Relaxed structures: TiGa7

Biaxial strain was applied to TiGa7 in the (001) plane. Positive strain is tensile. The atoms and the rest of the lattice relaxed, so that the only stress is the imposed one.

TiGa7 (Fm-3m), relaxed in PBEsol (GPAW):
{"group": "Fm-3m", "cell": {"a": 8.092}, "sites": [["Ga", "4b", 0, 0, 0.5], ["Ga", "24d", 0, 0.25, 0.25], ["Ti", "4a", 0, 0, 0]]}

TiGa7 (Fm-3m), relaxed in PBEsol+SOC (our DFT code):
{"group": "Fm-3m", "cell": {"a": 8.065}, "sites": [["Ga", "4b", 0, 0, 0.5], ["Ga", "24d", 0, 0.25, 0.25], ["Ti", "4a", 0, 0, 0]]}

TiGa7 (Fm-3m), -1% biaxial strain in the (001) plane, relaxed in r2SCAN (our DFT code):
{"group": "I4/mmm", "cell": {"a": 5.666, "c": 8.193}, "sites": [["Ga", "2b", 0, 0, 0.5], ["Ga", "4c", 0, 0.5, 0], ["Ga", "8f", 0.25, 0.25, 0.25], ["Ti", "2a", 0, 0, 0]]}

TiGa7 (Fm-3m), -1% biaxial strain in the (001) plane, relaxed in PBEsol (GPAW):
{"group": "I4/mmm", "cell": {"a": 5.665, "c": 8.195}, "sites": [["Ga", "2b", 0, 0, 0.5], ["Ga", "4c", 0, 0.5, 0], ["Ga", "8f", 0.25, 0.25, 0.25], ["Ti", "2a", 0, 0, 0]]}

TiGa7 (Fm-3m), -1% biaxial strain in the (001) plane, relaxed in PBEsol+SOC (our DFT code):
{"group": "I4/mmm", "cell": {"a": 5.646, "c": 8.17}, "sites": [["Ga", "2b", 0, 0, 0.5], ["Ga", "4c", 0, 0.5, 0], ["Ga", "8f", 0.25, 0.25, 0.25], ["Ti", "2a", 0, 0, 0]]}

TiGa7 (Fm-3m), -1% biaxial strain in the (001) plane, relaxed in HSE06 (our DFT code):
{"group": "I4/mmm", "cell": {"a": 5.695, "c": 8.256}, "sites": [["Ga", "2b", 0, 0, 0.5], ["Ga", "4c", 0, 0.5, 0], ["Ga", "8f", 0.25, 0.25, 0.25], ["Ti", "2a", 0, 0, 0]]}

TiGa7 (Fm-3m), -1% biaxial strain in the (001) plane, relaxed in HSEsol (our DFT code):
{"group": "I4/mmm", "cell": {"a": 5.626, "c": 8.151}, "sites": [["Ga", "2b", 0, 0, 0.5], ["Ga", "4c", 0, 0.5, 0], ["Ga", "8f", 0.25, 0.25, 0.25], ["Ti", "2a", 0, 0, 0]]}

TiGa7 (Fm-3m), -0.5% biaxial strain in the (001) plane, relaxed in r2SCAN (our DFT code):
{"group": "I4/mmm", "cell": {"a": 5.694, "c": 8.139}, "sites": [["Ga", "2b", 0, 0, 0.5], ["Ga", "4c", 0, 0.5, 0], ["Ga", "8f", 0.25, 0.25, 0.25], ["Ti", "2a", 0, 0, 0]]}

TiGa7 (Fm-3m), -0.5% biaxial strain in the (001) plane, relaxed in PBEsol (GPAW):
{"group": "I4/mmm", "cell": {"a": 5.693, "c": 8.139}, "sites": [["Ga", "2b", 0, 0, 0.5], ["Ga", "4c", 0, 0.5, 0], ["Ga", "8f", 0.25, 0.25, 0.25], ["Ti", "2a", 0, 0, 0]]}

TiGa7 (Fm-3m), -0.5% biaxial strain in the (001) plane, relaxed in PBEsol+SOC (our DFT code):
{"group": "I4/mmm", "cell": {"a": 5.674, "c": 8.113}, "sites": [["Ga", "2b", 0, 0, 0.5], ["Ga", "4c", 0, 0.5, 0], ["Ga", "8f", 0.25, 0.25, 0.25], ["Ti", "2a", 0, 0, 0]]}

TiGa7 (Fm-3m), -0.5% biaxial strain in the (001) plane, relaxed in HSE06 (our DFT code):
{"group": "I4/mmm", "cell": {"a": 5.724, "c": 8.189}, "sites": [["Ga", "2b", 0, 0, 0.5], ["Ga", "4c", 0, 0.5, 0], ["Ga", "8f", 0.25, 0.25, 0.25], ["Ti", "2a", 0, 0, 0]]}

TiGa7 (Fm-3m), -0.5% biaxial strain in the (001) plane, relaxed in HSEsol (our DFT code):
{"group": "I4/mmm", "cell": {"a": 5.655, "c": 8.088}, "sites": [["Ga", "2b", 0, 0, 0.5], ["Ga", "4c", 0, 0.5, 0], ["Ga", "8f", 0.25, 0.25, 0.25], ["Ti", "2a", 0, 0, 0]]}

TiGa7 (Fm-3m), +0.5% biaxial strain in the (001) plane, relaxed in r2SCAN (our DFT code):
{"group": "I4/mmm", "cell": {"a": 5.752, "c": 8.056}, "sites": [["Ga", "2b", 0, 0, 0.5], ["Ga", "4c", 0, 0.5, 0], ["Ga", "8f", 0.25, 0.25, 0.25], ["Ti", "2a", 0, 0, 0]]}

TiGa7 (Fm-3m), +0.5% biaxial strain in the (001) plane, relaxed in PBEsol (GPAW):
{"group": "I4/mmm", "cell": {"a": 5.75, "c": 8.052}, "sites": [["Ga", "2b", 0, 0, 0.5], ["Ga", "4c", 0, 0.5, 0], ["Ga", "8f", 0.25, 0.25, 0.25], ["Ti", "2a", 0, 0, 0]]}

TiGa7 (Fm-3m), +0.5% biaxial strain in the (001) plane, relaxed in PBEsol+SOC (our DFT code):
{"group": "I4/mmm", "cell": {"a": 5.731, "c": 8.023}, "sites": [["Ga", "2b", 0, 0, 0.5], ["Ga", "4c", 0, 0.5, 0], ["Ga", "8f", 0.25, 0.25, 0.25], ["Ti", "2a", 0, 0, 0]]}

TiGa7 (Fm-3m), +0.5% biaxial strain in the (001) plane, relaxed in HSE06 (our DFT code):
{"group": "I4/mmm", "cell": {"a": 5.781, "c": 8.093}, "sites": [["Ga", "2b", 0, 0, 0.5], ["Ga", "4c", 0, 0.5, 0], ["Ga", "8f", 0.25, 0.25, 0.25], ["Ti", "2a", 0, 0, 0]]}

TiGa7 (Fm-3m), +0.5% biaxial strain in the (001) plane, relaxed in HSEsol (our DFT code):
{"group": "I4/mmm", "cell": {"a": 5.711, "c": 7.997}, "sites": [["Ga", "2b", 0, 0, 0.5], ["Ga", "4c", 0, 0.5, 0], ["Ga", "8f", 0.25, 0.25, 0.25], ["Ti", "2a", 0, 0, 0]]}

TiGa7 (Fm-3m), +1% biaxial strain in the (001) plane, relaxed in r2SCAN (our DFT code):
{"group": "I4/mmm", "cell": {"a": 5.78, "c": 8.019}, "sites": [["Ga", "2b", 0, 0, 0.5], ["Ga", "4c", 0, 0.5, 0], ["Ga", "8f", 0.25, 0.25, 0.25], ["Ti", "2a", 0, 0, 0]]}

TiGa7 (Fm-3m), +1% biaxial strain in the (001) plane, relaxed in PBEsol (GPAW):
{"group": "I4/mmm", "cell": {"a": 5.779, "c": 8.011}, "sites": [["Ga", "2b", 0, 0, 0.5], ["Ga", "4c", 0, 0.5, 0], ["Ga", "8f", 0.25, 0.25, 0.25], ["Ti", "2a", 0, 0, 0]]}

TiGa7 (Fm-3m), +1% biaxial strain in the (001) plane, relaxed in PBEsol+SOC (our DFT code):
{"group": "I4/mmm", "cell": {"a": 5.76, "c": 7.982}, "sites": [["Ga", "2b", 0, 0, 0.5], ["Ga", "4c", 0, 0.5, 0], ["Ga", "8f", 0.25, 0.25, 0.25], ["Ti", "2a", 0, 0, 0]]}

TiGa7 (Fm-3m), +1% biaxial strain in the (001) plane, relaxed in HSE06 (our DFT code):
{"group": "I4/mmm", "cell": {"a": 5.81, "c": 8.056}, "sites": [["Ga", "2b", 0, 0, 0.5], ["Ga", "4c", 0, 0.5, 0], ["Ga", "8f", 0.25, 0.25, 0.25], ["Ti", "2a", 0, 0, 0]]}

TiGa7 (Fm-3m), +1% biaxial strain in the (001) plane, relaxed in HSEsol (our DFT code):
{"group": "I4/mmm", "cell": {"a": 5.74, "c": 7.96}, "sites": [["Ga", "2b", 0, 0, 0.5], ["Ga", "4c", 0, 0.5, 0], ["Ga", "8f", 0.25, 0.25, 0.25], ["Ti", "2a", 0, 0, 0]]}

TiGa7 (Fm-3m), +1% biaxial strain in the (001) plane, other dimensions held, relaxed in r2SCAN (our DFT code):
{"group": "I4/mmm", "cell": {"a": 5.78, "c": 8.093}, "sites": [["Ga", "2b", 0, 0, 0.5], ["Ga", "4c", 0, 0.5, 0], ["Ga", "8f", 0.25, 0.25, 0.25], ["Ti", "2a", 0, 0, 0]]}

TiGa7 (Fm-3m), +1% biaxial strain in the (001) plane, other dimensions held, relaxed in PBEsol (GPAW):
{"group": "I4/mmm", "cell": {"a": 5.779, "c": 8.092}, "sites": [["Ga", "2b", 0, 0, 0.5], ["Ga", "4c", 0, 0.5, 0], ["Ga", "8f", 0.25, 0.25, 0.25], ["Ti", "2a", 0, 0, 0]]}

TiGa7 (Fm-3m), +1% biaxial strain in the (001) plane, other dimensions held, relaxed in PBEsol+SOC (our DFT code):
{"group": "I4/mmm", "cell": {"a": 5.76, "c": 8.065}, "sites": [["Ga", "2b", 0, 0, 0.5], ["Ga", "4c", 0, 0.5, 0], ["Ga", "8f", 0.25, 0.25, 0.25], ["Ti", "2a", 0, 0, 0]]}

TiGa7 (Fm-3m), +1% biaxial strain in the (001) plane, other dimensions held, relaxed in HSE06 (our DFT code):
{"group": "I4/mmm", "cell": {"a": 5.81, "c": 8.135}, "sites": [["Ga", "2b", 0, 0, 0.5], ["Ga", "4c", 0, 0.5, 0], ["Ga", "8f", 0.25, 0.25, 0.25], ["Ti", "2a", 0, 0, 0]]}

TiGa7 (Fm-3m), +1% biaxial strain in the (001) plane, other dimensions held, relaxed in HSEsol (our DFT code):
{"group": "I4/mmm", "cell": {"a": 5.74, "c": 8.037}, "sites": [["Ga", "2b", 0, 0, 0.5], ["Ga", "4c", 0, 0.5, 0], ["Ga", "8f", 0.25, 0.25, 0.25], ["Ti", "2a", 0, 0, 0]]}
